Crystal record: In3PAs2 (C2221)

The starting structure is that of InAs (F-43m), with 1/3 of the As replaced by P in one ordered arrangement.

The geometry is from PBEsol (GPAW, 550 eV cutoff) under symmetry constraints. Single-point runs followed with the hybrid HSEsol (VASP). Values from the machine-learned potential SevenNet-0 follow a separate relaxation.

Computing times, on virtual CPUs of a shared Intel Xeon server
Method | k-points | One run
PBEsol (GPAW) | 4×4×4 | 3.2 min on 4 CPUs
TPSS (VASP) | 4×4×4 | not given
HSEsol (VASP) | 2×2×2 | not given
SevenNet-0 | n/a | under 1 s on 1 CPU
One run is the wall time to compute the 12-atom cell from scratch, at fixed geometry with those k-points, plus any analysis of its bands, orbitals and charges, which differs between methods.

The formation energy's elemental references include orthorhombic P. The hardness isn't simulated, but is estimated as 0.151 times the shear modulus, by Teter's empirical rule. In tests on known covalent crystals, that was typically within 20% of the measured hardness, and at times 50% off. It leaves out the hardening of real samples by alloying, dopants and other defects.

The crystal is orthorhombic, C2221 (No. 20), with a = 6.012 Å, b = 18.004 Å, c = 6.011 Å. Its sites are P 4b (0, 0.0817, 1/4); As 4b (0, 0.4169, 1/4), 4b (0, 0.2488, 3/4); In 8c (0.245, 0.1648, 0.009), 4a (0.758, 0, 0).

Property | Method and value
Band gap (eV) | PBEsol gives 0.00, HSEsol gives 0.69
Formation energy (eV/atom) | PBEsol gives −0.208, SevenNet-0 gives −0.223
Volume per atom (Å³) | PBEsol gives 27.11, SevenNet-0 gives 28.34
Bulk modulus (GPa) | PBEsol gives 60, SevenNet-0 gives 46
Vickers hardness estimate (GPa) | PBEsol gives 4.2, SevenNet-0 gives 3.0

It has no band gap in PBEsol.

The measured band gap is 0.64 eV (Li, 1974; one of 2 reports; on samples of about this composition whose sites are disordered), while HSEsol gives 0.69 eV.

At 0 K, PBEsol finds no imaginary vibration at the zone centre.